Computed properties of Mg5La2Sc (I4/mmm)

The starting structure is a calculated one from the Alexandria database (agm003479833).

How was it computed?
We optimised the atoms and lattice with plane-wave r2SCAN in VASP, keeping the symmetry. For comparison we relaxed it with PBEsol (VASP) and the machine-learned potential MACE-MPA-0.

Computing times, on virtual CPUs of a shared Intel Xeon server
Method | k-points | One run
r2SCAN (VASP) | 8×8×8 | 3.7 min on 4 CPUs
PBEsol (VASP) | 8×8×8 | 4.4 min on 1 CPU
SCAN+rVV10 (VASP) | 8×8×8 | 12 min on 1 CPU
MACE-MPA-0 | n/a | under 1 s on 1 CPU
One run is the wall time to compute the 8-atom cell from scratch, at fixed geometry with those k-points, plus any analysis of its bands, orbitals and charges, which differs between methods.

The density of states is a broadened average over interpolated bands, and can be 20% or more from the value at the Fermi level itself.

Where are the atoms?
The crystal is tetragonal (I4/mmm). Its primitive cell in POSCAR format:
Mg5La2Sc
1.0
0 -5.0943 0
-5.0943 0 0
2.5471 -2.5471 -8.2516
Mg Sc La
5 1 2
Direct
0.5 0.5 0
0.6067 0.8933 0.7866
0.3933 0.1067 0.2134
0.1067 0.3933 0.7866
0.8933 0.6067 0.2134
0 0 0
0.2587 0.7413 0.4826
0.7413 0.2587 0.5174

What is known of its stability?
At 0 K, MACE-MPA-0 finds a vibration that is very soft or unstable.

What does the calculation predict?
Formation energy (eV/atom): r2SCAN gives −0.073, PBEsol gives −0.045, MACE-MPA-0 gives −0.048
Volume per atom (Å³): r2SCAN gives 26.77, PBEsol gives 25.86, MACE-MPA-0 gives 26.94
Bulk modulus (GPa): MACE-MPA-0 gives 36
Density of states at E_F (states/eV per atom): r2SCAN gives 0.85, PBEsol gives 0.97

It has no band gap in r2SCAN, and the states at the Fermi level are mainly La d and Sc d.